BaIn2Ga (Amm2)

The starting structure is a calculated one from the Alexandria database (agm005753626).

The geometry is from r2SCAN (500 eV cutoff) under symmetry constraints. Values from PBEsol and the machine-learned potential PET-OMAD-S follow a separate relaxation.

Computing times, on virtual CPUs of a shared Intel Xeon server
Method | k-points | One run
r2SCAN | 5×8×8 | 3.6 min on 2 CPUs
PBEsol | 5×8×8 | 4.5 min on 4 CPUs
r2SCAN+SOC | 5×8×8 | 6.9 min on 2 CPUs
HSE06 | 5×8×8 | 3.6 min on 12 CPUs
HSEsol | 5×8×8 | 3.3 min on 12 CPUs
PET-OMAD-S | n/a | under 1 s on 1 CPU
One run is the wall time to compute the 8-atom cell from scratch, at fixed geometry with those k-points, plus any analysis of its bands, orbitals and charges, which differs between methods.

The density of states is a broadened average over interpolated bands, and can be 20% or more from the value at the Fermi level itself.

data_BaIn2Ga
_symmetry_space_group_name_H-M 'Amm2'
_symmetry_Int_Tables_number 38
_cell_length_a 7.512
_cell_length_b 5.074
_cell_length_c 12.041
_cell_angle_alpha 90
_cell_angle_beta 90
_cell_angle_gamma 90
loop_
_atom_site_label
_atom_site_fract_x
_atom_site_fract_y
_atom_site_fract_z
Ga1 0.1853 0 0.7157
In1 0 0 0.2947
In2 0.5 0 0.8947
In3 0.301 0 0.4864
Ba1 0 0 0.001
Ba2 0.5 0 0.1943

Method | Formation energy (eV/atom) | Volume per atom (Å³) | Density of states at E_F (states/eV per atom) | Highest phonon at Γ (cm⁻¹)
r2SCAN | −0.438 | 28.68 | 0.39 | n/a
PBEsol | −0.385 | 27.45 | 0.42 | 144
PET-OMAD-S | −0.377 | 27.35 | n/a | 156

It has no band gap in r2SCAN. It has none in HSE06 or HSEsol either. With 6×10×10 k-points in place of 5×8×8, r2SCAN gives a density of states at E_F of 0.43 states/eV per atom.

At 0 K, PBEsol finds it unstable against strain.